Relaxed structures: NiAlS2

The amount of Pt in NiAlS2 was varied, by putting it in place of one Ni atom in cells of 40 and 16 atoms. In each cell the atoms and the lattice relaxed.

NiAlS2 (I-42d), spin-polarized, relaxed in HSE06:
{"group": "I-42d", "cell": {"a": 5.464, "c": 9.931}, "sites": [["Al", "4b", 0, 0, 0.5], ["Ni", "4a", 0, 0, 0], ["S", "8d", 0.2383, 0.75, 0.625]]}

Pt substituting for Ni in NiAlS2 (I-42d), 10% Pt, spin-polarized, relaxed in r2SCAN:
{"group": "I-4", "cell": {"a": 11.781, "c": 10.335}, "sites": [["Al", "2b", 0, 0, 0.5], ["Al", "2d", 0, 0.5, 0.75], ["Al", "8g", 0.0949, 0.3021, 0.0042], ["Al", "8g", 0.1088, 0.7998, 0.2447], ["Ni", "2a", 0, 0, 0], ["Ni", "8g", 0.0966, 0.8041, 0.7311], ["Ni", "8g", 0.1029, 0.2853, 0.5065], ["Pt", "2c", 0, 0.5, 0.25], ["S", "8g", 0.0391, 0.1509, 0.3724], ["S", "8g", 0.0457, 0.1536, 0.8753], ["S", "8g", 0.0475, 0.6478, 0.6209], ["S", "8g", 0.0623, 0.653, 0.1168], ["S", "8g", 0.2423, 0.2439, 0.1309]]}

Pt substituting for Ni in NiAlS2 (I-42d), 10% Pt, spin-polarized, relaxed in PBEsol:
{"group": "I-4", "cell": {"a": 11.577, "c": 10.425}, "sites": [["Al", "2b", 0, 0, 0.5], ["Al", "2d", 0, 0.5, 0.75], ["Al", "8g", 0.0991, 0.801, 0.2503], ["Al", "8g", 0.1001, 0.2985, 0.9985], ["Ni", "2a", 0, 0, 0], ["Ni", "8g", 0.1, 0.8005, 0.7481], ["Ni", "8g", 0.1009, 0.2968, 0.5051], ["Pt", "2c", 0, 0.5, 0.25], ["S", "8g", 0.0447, 0.1471, 0.8735], ["S", "8g", 0.0486, 0.6536, 0.6252], ["S", "8g", 0.0541, 0.1525, 0.3763], ["S", "8g", 0.057, 0.6532, 0.1161], ["S", "8g", 0.2465, 0.7501, 0.8724]]}

Pt substituting for Ni in NiAlS2 (I-42d), 10% Pt, spin-polarized, relaxed in HSE06 (doubtful: it relaxed to a cell whose proportions differ from the given one's by over 8%):
{"group": "I-4", "cell": {"a": 12.275, "c": 9.89}, "sites": [["Al", "2a", 0, 0, 0], ["Al", "2c", 0, 0.5, 0.25], ["Al", "8g", 0.0996, 0.7997, 0.749], ["Al", "8g", 0.1009, 0.3034, 0.4982], ["Ni", "2d", 0, 0.5, 0.75], ["Ni", "8g", 0.0998, 0.8005, 0.2509], ["Ni", "8g", 0.1009, 0.2987, 0.0013], ["Pt", "2b", 0, 0, 0.5], ["S", "8g", 0.0457, 0.6471, 0.3747], ["S", "8g", 0.0503, 0.1605, 0.6257], ["S", "8g", 0.0525, 0.1442, 0.1264], ["S", "8g", 0.0527, 0.6532, 0.8754], ["S", "8g", 0.2453, 0.2479, 0.3745]]}

Pt substituting for Ni in NiAlS2 (I-42d), 25% Pt, spin-polarized, relaxed in r2SCAN:
16
Lattice="-2.5428 2.7897 5.2255 2.5428 -2.7897 5.2255 5.0356 5.535 0" pbc="T T T"
Ni 5.048 2.756 2.717
Pt -0.013 2.779 3.444
S 1.325 1.035 3.911
S 3.67 4.105 3.879
Ni -2.171 2.738 5.07
Ni 2.146 2.819 5.07
Al 5.032 0.224 5.235
Al 5.064 5.289 5.235
S 3.682 1.531 6.476
S 6.415 3.982 6.476
S 1.22 4.352 6.493
S 3.79 6.74 6.493
Al -0.013 2.779 7.547
Al 5.048 2.756 7.77
S 1.192 1.732 9.137
S 3.884 4.198 9.105

Pt substituting for Ni in NiAlS2 (I-42d), 25% Pt, spin-polarized, relaxed in PBEsol:
16
Lattice="-2.4964 2.7538 5.0424 2.4964 -2.7538 5.0424 4.976 5.4933 0" pbc="T T T"
Ni 4.98 2.743 2.549
Al 2.484 5.497 2.566
Pt -0.004 2.75 3.214
S 1.378 1.052 3.742
S 3.639 3.959 3.79
Al 4.914 0.263 5.045
Ni 2.094 2.714 4.97
Ni -2.103 2.787 4.97
Al 5.046 5.223 5.045
S 1.289 4.343 6.2
S 3.678 6.651 6.2
S 1.466 -1.512 6.368
S 3.518 1.505 6.368
Al -0.004 2.75 7.074
S 1.11 1.695 8.785
S 3.825 4.281 8.833

Pt substituting for Ni in NiAlS2 (I-42d), 25% Pt, spin-polarized, relaxed in HSE06:
16
Lattice="-2.5906 2.8007 5.2267 2.5906 -2.8007 5.2267 5.1459 5.571 0" pbc="T T T"
Ni 5.155 2.778 2.8
Pt -0.009 2.793 3.463
S 1.365 1.084 3.921
S 3.752 4.236 3.867
Ni -2.294 2.761 5.073
Ni 2.276 2.825 5.073
Al 5.131 0.144 5.217
Al 5.179 5.412 5.217
S 3.82 1.505 6.432
S 6.489 4.05 6.432
S 1.247 4.351 6.527
S 3.881 6.806 6.527
Al -0.009 2.793 7.609
Al 5.155 2.778 7.678
S 1.208 1.702 9.148
S 3.966 4.121 9.094
